Ir2AlB (Cmcm)

Ir2AlB was derived from Ir2GaB (Cmcm) by replacing Ga by Al.

Method
The geometry is from r2SCAN (VASP, 520 eV cutoff) under symmetry constraints. Single-point runs followed with RPA@r2SCAN (VASP). Values from PBEsol (VASP) and the machine-learned potential PET-OMat-S follow a separate relaxation.

Computing times, on virtual CPUs of a shared AMD EPYC server
Method | k-points | One run
r2SCAN (VASP) | 13×7×13 | not given
r2SCAN (GPAW) | 13×7×13 | 11 min on 8 CPUs
PBEsol (VASP) | 13×7×13 | not given
MS1 (VASP) | 13×7×13 | not given
RPA@r2SCAN (VASP) | n/a | not given
PET-OMat-S | n/a | under 1 s on 1 CPU
One run is the wall time to compute the 8-atom cell from scratch, at fixed geometry with those k-points, plus any analysis of its bands, orbitals and charges, which differs between methods. The RPA's time for a cell covers about twenty starts of its program, on the primitive cell and several k-meshes, which count as one run.

The RPA's numerical error is about 5 meV per atom in a crystal with a clear gap and 15 in one without, or at times three times that, so it doesn't resolve smaller differences. The density of states is a broadened average over interpolated bands, and can be 20% or more from the value at the Fermi level itself.

Properties
Property | Method and value
Formation energy (eV/atom) | r2SCAN gives −0.613, PBEsol gives −0.557, RPA@r2SCAN gives −0.540, PET-OMat-S gives −0.545
Volume per atom (Å³) | r2SCAN gives 12.21, PBEsol gives 12.12, PET-OMat-S gives 12.39
Bulk modulus (GPa) | PET-OMat-S gives 251
Density of states at E_F (states/eV per atom) | r2SCAN gives 0.25, PBEsol gives 0.26

It has no band gap in r2SCAN, and the states at the Fermi level are mainly Ir d.

Stability
At 0 K, PET-OMat-S finds no imaginary vibration in a supercell of 16 atoms.

Structure
{"space_group": "Cmcm (No. 63)", "abc_angstrom": [2.873, 12.089, 5.626], "angles": [90, 90, 90], "sites": [["B", "4c", 0, 0.2856, 0.25], ["Al", "4c", 0, 0.4998, 0.25], ["Ir", "8f", 0, 0.1437, 0.0015]]}